Relaxed structures: Li2LaAlO4

In Li2LaAlO4, one Li atom in 8 was replaced by Mg, Zn or Cd. All runs used one cell of 32 atoms, in which the atoms and the lattice relaxed.

Li2LaAlO4 (I-42m), relaxed in r2SCAN+D3(BJ)-ATM:
{"group": "I-42m", "cell": {"a": 5.185, "c": 6.626}, "sites": [["Al", "2b", 0, 0, 0.5], ["La", "2a", 0, 0, 0], ["Li", "4d", 0, 0.5, 0.25], ["O", "8i", 0.1988, 0.1988, 0.6516]]}

Li2LaAlO4 (I-42m), relaxed in HSE12:
{"group": "I-42m", "cell": {"a": 5.177, "c": 6.633}, "sites": [["Al", "2b", 0, 0, 0.5], ["La", "2a", 0, 0, 0], ["Li", "4d", 0, 0.5, 0.25], ["O", "8i", 0.199, 0.199, 0.6507]]}

Li2LaAlO4 (I-42m), relaxed in HSE06:
{"group": "I-42m", "cell": {"a": 5.183, "c": 6.655}, "sites": [["Al", "2b", 0, 0, 0.5], ["La", "2a", 0, 0, 0], ["Li", "4d", 0, 0.5, 0.25], ["O", "8i", 0.1995, 0.1995, 0.6503]]}

Mg substituting for Li in Li2LaAlO4 (I-42m), 1 in 8, relaxed in r2SCAN:
{"group": "I-4", "cell": {"a": 7.453, "c": 13.148}, "sites": [["Al", "8g", 0.2475, 0.2506, 0.8756], ["La", "8g", 0.2416, 0.2417, 0.1288], ["Li", "2a", 0, 0, 0], ["Li", "2c", 0, 0.5, 0.25], ["Li", "2d", 0, 0.5, 0.75], ["Li", "4e", 0, 0, 0.2547], ["Li", "4f", 0, 0.5, 0.5003], ["Mg", "2b", 0, 0, 0.5], ["O", "8g", 0.0544, 0.7498, 0.702], ["O", "8g", 0.0558, 0.2503, 0.9551], ["O", "8g", 0.0565, 0.2461, 0.4537], ["O", "8g", 0.0592, 0.7497, 0.2044]]}

Mg substituting for Li in Li2LaAlO4 (I-42m), 1 in 8, relaxed in PBEsol:
{"group": "I-4", "cell": {"a": 7.443, "c": 12.984}, "sites": [["Al", "8g", 0.2472, 0.2499, 0.8755], ["La", "8g", 0.2417, 0.7579, 0.8712], ["Li", "2a", 0, 0, 0], ["Li", "2c", 0, 0.5, 0.25], ["Li", "2d", 0, 0.5, 0.75], ["Li", "4e", 0, 0, 0.2548], ["Li", "4f", 0, 0.5, 0.5003], ["Mg", "2b", 0, 0, 0.5], ["O", "8g", 0.0536, 0.7493, 0.7032], ["O", "8g", 0.0543, 0.2502, 0.9562], ["O", "8g", 0.0554, 0.2479, 0.4547], ["O", "8g", 0.0573, 0.7501, 0.2056]]}

Mg substituting for Li in Li2LaAlO4 (I-42m), 1 in 8, relaxed in r2SCAN+D3(BJ)-ATM:
{"group": "I-4", "cell": {"a": 7.435, "c": 13.096}, "sites": [["Al", "8g", 0.2475, 0.2506, 0.8756], ["La", "8g", 0.2416, 0.7583, 0.8712], ["Li", "2a", 0, 0, 0], ["Li", "2c", 0, 0.5, 0.25], ["Li", "2d", 0, 0.5, 0.75], ["Li", "4e", 0, 0, 0.2547], ["Li", "4f", 0, 0.5, 0.5001], ["Mg", "2b", 0, 0, 0.5], ["O", "8g", 0.0543, 0.7497, 0.7023], ["O", "8g", 0.0558, 0.2505, 0.9554], ["O", "8g", 0.0561, 0.2463, 0.4536], ["O", "8g", 0.0591, 0.7499, 0.2046]]}

Mg substituting for Li in Li2LaAlO4 (I-42m), 1 in 8, relaxed in HSE06:
{"group": "I-4", "cell": {"a": 7.45, "c": 13.072}, "sites": [["Al", "8g", 0.2475, 0.2506, 0.8757], ["La", "8g", 0.2416, 0.7584, 0.871], ["Li", "2a", 0, 0, 0], ["Li", "2c", 0, 0.5, 0.25], ["Li", "2d", 0, 0.5, 0.75], ["Li", "4e", 0, 0, 0.2547], ["Li", "4f", 0, 0.5, 0.5004], ["Mg", "2b", 0, 0, 0.5], ["O", "8g", 0.0547, 0.7494, 0.7026], ["O", "8g", 0.0557, 0.2507, 0.9554], ["O", "8g", 0.0566, 0.2466, 0.4541], ["O", "8g", 0.0593, 0.7491, 0.2046]]}

Zn substituting for Li in Li2LaAlO4 (I-42m), 1 in 8, relaxed in r2SCAN:
{"group": "I-4", "cell": {"a": 7.389, "c": 13.468}, "sites": [["Al", "8g", 0.2465, 0.2467, 0.8728], ["La", "8g", 0.2454, 0.2455, 0.1278], ["Li", "2a", 0, 0, 0], ["Li", "2c", 0, 0.5, 0.25], ["Li", "2d", 0, 0.5, 0.75], ["Li", "4e", 0, 0, 0.2572], ["Li", "4f", 0, 0.5, 0.5031], ["O", "8g", 0.0518, 0.2472, 0.9494], ["O", "8g", 0.0522, 0.2646, 0.4456], ["O", "8g", 0.0523, 0.7547, 0.2049], ["O", "8g", 0.0529, 0.7457, 0.6998], ["Zn", "2b", 0, 0, 0.5]]}

Zn substituting for Li in Li2LaAlO4 (I-42m), 1 in 8, relaxed in PBEsol:
{"group": "I-4", "cell": {"a": 7.372, "c": 13.346}, "sites": [["Al", "8g", 0.2464, 0.2471, 0.8728], ["La", "8g", 0.2452, 0.2457, 0.128], ["Li", "2a", 0, 0, 0], ["Li", "2c", 0, 0.5, 0.25], ["Li", "2d", 0, 0.5, 0.75], ["Li", "4e", 0, 0, 0.2576], ["Li", "4f", 0, 0.5, 0.5033], ["O", "8g", 0.05, 0.2476, 0.9502], ["O", "8g", 0.0503, 0.2636, 0.446], ["O", "8g", 0.0509, 0.7545, 0.2054], ["O", "8g", 0.051, 0.7457, 0.7005], ["Zn", "2b", 0, 0, 0.5]]}

Zn substituting for Li in Li2LaAlO4 (I-42m), 1 in 8, relaxed in r2SCAN+D3(BJ)-ATM:
{"group": "I-4", "cell": {"a": 7.375, "c": 13.392}, "sites": [["Al", "8g", 0.2465, 0.7535, 0.1273], ["La", "8g", 0.2454, 0.2457, 0.1276], ["Li", "2a", 0, 0, 0], ["Li", "2c", 0, 0.5, 0.25], ["Li", "2d", 0, 0.5, 0.75], ["Li", "4e", 0, 0, 0.2573], ["Li", "4f", 0, 0.5, 0.5034], ["O", "8g", 0.052, 0.2471, 0.9498], ["O", "8g", 0.0521, 0.7547, 0.2053], ["O", "8g", 0.0526, 0.265, 0.4461], ["O", "8g", 0.053, 0.7457, 0.7001], ["Zn", "2b", 0, 0, 0.5]]}

Cd substituting for Li in Li2LaAlO4 (I-42m), 1 in 8, spin-polarized, relaxed in r2SCAN:
{"group": "I-4", "cell": {"a": 7.401, "c": 13.72}, "sites": [["Al", "8g", 0.2429, 0.754, 0.1295], ["Cd", "2b", 0, 0, 0.5], ["La", "8g", 0.2393, 0.2411, 0.1308], ["Li", "2a", 0, 0, 0], ["Li", "2c", 0, 0.5, 0.25], ["Li", "2d", 0, 0.5, 0.75], ["Li", "4e", 0, 0, 0.2629], ["Li", "4f", 0, 0.5, 0.5029], ["O", "8g", 0.0472, 0.2839, 0.4341], ["O", "8g", 0.052, 0.7439, 0.6972], ["O", "8g", 0.0525, 0.7606, 0.2088], ["O", "8g", 0.0535, 0.2433, 0.9473]]}

Cd substituting for Li in Li2LaAlO4 (I-42m), 1 in 8, spin-polarized, relaxed in PBEsol (doubtful):
{"group": "I-4", "cell": {"a": 7.379, "c": 13.629}, "sites": [["Al", "8g", 0.2438, 0.7539, 0.1291], ["Cd", "2b", 0, 0, 0.5], ["La", "8g", 0.2386, 0.2409, 0.1313], ["Li", "2a", 0, 0, 0], ["Li", "2c", 0, 0.5, 0.25], ["Li", "2d", 0, 0.5, 0.75], ["Li", "4e", 0, 0, 0.2637], ["Li", "4f", 0, 0.5, 0.5036], ["O", "8g", 0.0439, 0.2825, 0.4338], ["O", "8g", 0.0496, 0.7439, 0.6975], ["O", "8g", 0.0516, 0.7604, 0.209], ["O", "8g", 0.0518, 0.244, 0.9481]]}

Cd substituting for Li in Li2LaAlO4 (I-42m), 1 in 8, spin-polarized, relaxed in r2SCAN+D3(BJ)-ATM:
{"group": "I-4", "cell": {"a": 7.397, "c": 13.576}, "sites": [["Al", "8g", 0.2426, 0.754, 0.1294], ["Cd", "2b", 0, 0, 0.5], ["La", "8g", 0.2392, 0.2415, 0.1297], ["Li", "2a", 0, 0, 0], ["Li", "2c", 0, 0.5, 0.25], ["Li", "2d", 0, 0.5, 0.75], ["Li", "4e", 0, 0, 0.263], ["Li", "4f", 0, 0.5, 0.5039], ["O", "8g", 0.0486, 0.2845, 0.4357], ["O", "8g", 0.0521, 0.7439, 0.6974], ["O", "8g", 0.0522, 0.7604, 0.2093], ["O", "8g", 0.0541, 0.2431, 0.9483]]}

Cd substituting for Li in Li2LaAlO4 (I-42m), 1 in 8, spin-polarized, relaxed in HSE12:
{"group": "I-4", "cell": {"a": 7.361, "c": 13.802}, "sites": [["Al", "8g", 0.2431, 0.7536, 0.1296], ["Cd", "2b", 0, 0, 0.5], ["La", "8g", 0.2394, 0.24, 0.133], ["Li", "2a", 0, 0, 0], ["Li", "2c", 0, 0.5, 0.25], ["Li", "2d", 0, 0.5, 0.75], ["Li", "4e", 0, 0, 0.2632], ["Li", "4f", 0, 0.5, 0.501], ["O", "8g", 0.0449, 0.2839, 0.4317], ["O", "8g", 0.0523, 0.7437, 0.6976], ["O", "8g", 0.0525, 0.2434, 0.9457], ["O", "8g", 0.0528, 0.7611, 0.2086]]}

Cd substituting for Li in Li2LaAlO4 (I-42m), 1 in 8, spin-polarized, relaxed in HSE06:
{"group": "I-4", "cell": {"a": 7.353, "c": 13.982}, "sites": [["Al", "8g", 0.2434, 0.7536, 0.1298], ["Cd", "2b", 0, 0, 0.5], ["La", "8g", 0.2397, 0.2398, 0.1346], ["Li", "2a", 0, 0, 0], ["Li", "2c", 0, 0.5, 0.25], ["Li", "2d", 0, 0.5, 0.75], ["Li", "4e", 0, 0, 0.263], ["Li", "4f", 0, 0.5, 0.5004], ["O", "8g", 0.0431, 0.2837, 0.4299], ["O", "8g", 0.0509, 0.2437, 0.9441], ["O", "8g", 0.0517, 0.7437, 0.6975], ["O", "8g", 0.0528, 0.7612, 0.2083]]}
